Relaxed structures: CdZn5Te6

In CdZn5Te6, one Te atom in 12 (site 2 of 6) was replaced by S, As or I. All runs used one cell of 24 atoms, in which the atoms and the lattice relaxed.

S substituting for Te (site 2 of 6) in CdZn5Te6 (P1), 1 in 12, relaxed in r2SCAN:
24
Lattice="0.0021 -8.6538 -0.0001 2.5011 4.3262 -7.0912 11.2588 -2.1662 -0.0007" pbc="T T T"
Te 7.288 -2.132 -6.712
Te 7.202 2.127 -6.74
Zn 11.612 -4.329 -6.508
Zn 11.508 -0.003 -6.361
Te 2.83 -2.162 -5.536
Te 2.773 2.161 -5.524
Zn 7.528 -4.342 -5.296
Zn 7.75 0.01 -5.21
Te 9.995 -4.333 -4.415
S 10 -0.002 -4.431
Zn 3.342 -4.328 -4.14
Zn 3.375 0 -4.145
Te 5.83 -4.329 -3.251
Te 5.893 0.001 -3.271
Zn 10.346 -6.656 -3.098
Zn 10.365 -2.009 -3.088
Te 1.564 -4.365 -2.232
Te 1.602 0.037 -2.216
Zn 6.302 -6.499 -1.785
Zn 6.281 -2.156 -1.774
Te 8.784 -6.485 -0.899
Te 8.775 -2.172 -0.898
Cd 2.032 -2.18 -0.589
Cd 2.157 -6.471 -0.532

S substituting for Te (site 2 of 6) in CdZn5Te6 (P1), 1 in 12, relaxed in PBEsol:
24
Lattice="0.0023 -8.5856 -0.0004 2.4811 4.2918 -7.0323 11.1641 -2.1494 -0.0025" pbc="T T T"
Te 7.226 -2.116 -6.659
Te 7.135 2.108 -6.688
Zn 11.513 -4.295 -6.456
Zn 11.408 -0.003 -6.307
Te 2.806 -2.145 -5.491
Te 2.749 2.144 -5.477
Zn 7.463 -4.31 -5.255
Zn 7.685 0.01 -5.17
Te 9.912 -4.299 -4.376
S 9.917 -0.003 -4.396
Zn 3.321 -4.293 -4.106
Zn 3.354 0 -4.112
Te 5.785 -4.294 -3.223
Te 5.847 0 -3.246
Zn 10.258 -6.606 -3.075
Zn 10.278 -1.991 -3.065
Te 1.553 -4.331 -2.214
Te 1.592 0.038 -2.196
Zn 6.249 -6.448 -1.772
Zn 6.228 -2.139 -1.759
Te 8.714 -6.432 -0.893
Te 8.704 -2.157 -0.891
Cd 2.008 -2.163 -0.585
Cd 2.138 -6.42 -0.527

As substituting for Te (site 2 of 6) in CdZn5Te6 (P1), 1 in 12, relaxed in r2SCAN:
24
Lattice="-0.0028 -8.6292 -0.0212 2.5122 4.2981 -7.0876 11.3408 -2.1537 0.0099" pbc="T T T"
Te 7.29 -2.146 -6.746
Te 7.272 2.123 -6.739
Zn 11.676 -4.328 -6.517
Zn 11.568 -0.02 -6.326
Te 2.832 -2.164 -5.559
Te 2.804 2.15 -5.544
Zn 7.596 -4.331 -5.298
Zn 7.776 -0.016 -5.196
Te 10.066 -4.32 -4.41
As 10.048 -0.002 -4.429
Zn 3.371 -4.331 -4.145
Zn 3.385 -0.006 -4.134
Te 5.873 -4.316 -3.263
Te 5.894 -0.002 -3.269
Zn 10.412 -6.653 -3.1
Zn 10.417 -1.999 -3.088
Te 1.576 -4.317 -2.238
Te 1.586 0.005 -2.225
Zn 6.356 -6.49 -1.785
Zn 6.352 -2.148 -1.771
Te 8.85 -6.447 -0.907
Te 8.849 -2.172 -0.894
Cd 2.153 -6.472 -0.572
Cd 2.12 -2.167 -0.554

As substituting for Te (site 2 of 6) in CdZn5Te6 (P1), 1 in 12, relaxed in PBEsol:
24
Lattice="-0.0103 -8.5589 -0.0159 2.4996 4.2694 -7.0341 11.247 -2.1263 0.0046" pbc="T T T"
Te 7.23 -2.119 -6.696
Te 7.218 2.113 -6.69
Zn 11.58 -4.279 -6.468
Zn 11.48 -0.003 -6.289
Te 2.81 -2.141 -5.516
Te 2.784 2.139 -5.505
Zn 7.53 -4.286 -5.256
Zn 7.706 -0.007 -5.16
Te 9.985 -4.274 -4.374
As 9.971 0.008 -4.402
Zn 3.348 -4.29 -4.11
Zn 3.363 0.001 -4.103
Te 5.827 -4.275 -3.234
Te 5.85 0.004 -3.248
Zn 10.323 -6.583 -3.072
Zn 10.329 -1.975 -3.064
Te 1.562 -4.278 -2.218
Te 1.574 0.005 -2.208
Zn 6.301 -6.432 -1.769
Zn 6.3 -2.124 -1.757
Te 8.778 -6.384 -0.9
Te 8.78 -2.149 -0.892
Cd 2.127 -6.418 -0.566
Cd 2.101 -2.145 -0.547

I substituting for Te (site 2 of 6) in CdZn5Te6 (P1), 1 in 12, relaxed in r2SCAN:
24
Lattice="0.004 -8.8017 0.037 2.5663 4.43 -7.2578 11.4452 -2.2054 -0.0307" pbc="T T T"
Te 7.389 -2.202 -6.908
Te 7.387 2.234 -6.925
Zn 11.985 0.03 -6.827
Zn 11.892 -4.369 -6.633
Te 2.924 2.21 -5.661
Te 2.921 -2.185 -5.639
Zn 7.433 0.021 -5.494
Zn 7.635 -4.377 -5.381
Te 10.169 -4.392 -4.569
I 10.18 0.007 -4.556
Zn 3.413 -4.374 -4.219
Zn 3.415 0.011 -4.226
Te 5.938 -4.401 -3.324
Te 5.938 0.004 -3.31
Zn 10.591 -2.346 -2.96
Zn 10.6 -6.41 -2.931
Te 1.673 -4.404 -2.226
Te 1.665 0.014 -2.244
Zn 6.376 -2.212 -1.851
Zn 6.381 -6.572 -1.83
Te 8.905 -6.63 -0.916
Te 8.902 -2.185 -0.934
Cd 2.156 -2.186 -0.573
Cd 2.15 -6.589 -0.533

I substituting for Te (site 2 of 6) in CdZn5Te6 (P1), 1 in 12, relaxed in PBEsol:
24
Lattice="0.0062 -8.7261 0.0363 2.5439 4.3911 -7.1923 11.343 -2.1894 -0.0333" pbc="T T T"
Te 7.317 2.213 -6.868
Te 7.326 -2.183 -6.847
Zn 11.867 0.029 -6.756
Zn 11.786 -4.336 -6.577
Te 2.897 -2.168 -5.589
Te 2.898 2.188 -5.608
Zn 7.391 0.022 -5.438
Zn 7.564 -4.344 -5.338
Te 10.078 -4.355 -4.532
I 10.093 0.004 -4.517
Zn 3.387 -4.341 -4.181
Zn 3.393 0.008 -4.19
Te 5.887 -4.364 -3.294
Te 5.89 0.002 -3.28
Zn 10.502 -6.376 -2.92
Zn 10.496 -2.31 -2.943
Te 1.66 -4.368 -2.204
Te 1.657 0.015 -2.222
Zn 6.323 -6.519 -1.816
Zn 6.318 -2.193 -1.835
Te 8.824 -6.576 -0.909
Te 8.818 -2.166 -0.927
Cd 2.13 -2.168 -0.568
Cd 2.133 -6.533 -0.528
